TiAu6Sn (C2/m)

TiAu6Sn was derived from TiAu6In (C2/m) by replacing In by Sn.

Structure relaxed by r2SCAN in the program VASP. Relaxed separately: PBEsol (GPAW), the machine-learned potential PET-OMAD-S and optPBE-vdW (VASP).

Computing times, on virtual CPUs of a shared AMD EPYC server
Method | k-points | One run
r2SCAN (VASP) | 10×10×5 | not given
PBEsol (GPAW) | 10×10×5 | 3.9 min on 8 CPUs
optPBE-vdW (VASP) | 10×10×5 | not given
PET-OMAD-S | n/a | under 1 s on 1 CPU
One run is the wall time to compute the 8-atom cell from scratch, at fixed geometry with those k-points, plus any analysis of its bands, orbitals and charges, which differs between methods.

optPBE-vdW is a nonlocal van der Waals functional whose exchange was fitted to molecular dimers. The density of states is a broadened average over interpolated bands, and can be 20% or more from the value at the Fermi level itself.

The crystal is monoclinic (C2/m). Its primitive cell in JSON:
{"lattice_angstrom": [[4.5537, -2.0906, -0.029], [4.5537, 2.0906, -0.029], [-3.6723, 0.0, 7.5915]], "species": ["Ti", "Sn", "Au", "Au", "Au", "Au", "Au", "Au"], "fractional": [[0.0, 0.0, 0.0], [0.0, 0.0, 0.5], [0.2437, 0.2437, 0.3586], [0.7563, 0.7563, 0.6414], [0.2554, 0.2554, 0.8872], [0.7446, 0.7446, 0.1128], [0.4964, 0.4964, 0.7587], [0.5036, 0.5036, 0.2413]]}

Property | r2SCAN | PBEsol | PET-OMAD-S | optPBE-vdW
Formation energy (eV/atom) | −0.157 | −0.206 | −0.196 | −0.170
Volume per atom (Å³) | 18.01 | 17.65 | 17.51 | 18.90
Bulk modulus (GPa) | n/a | n/a | 128 | n/a
Density of states at E_F (states/eV per atom) | 0.47 | 0.49 | n/a | 0.53

It has no band gap in r2SCAN, and the states at the Fermi level are mainly Ti d and Au d.

At 0 K, PET-OMAD-S finds no imaginary vibration in a supercell of 64 atoms.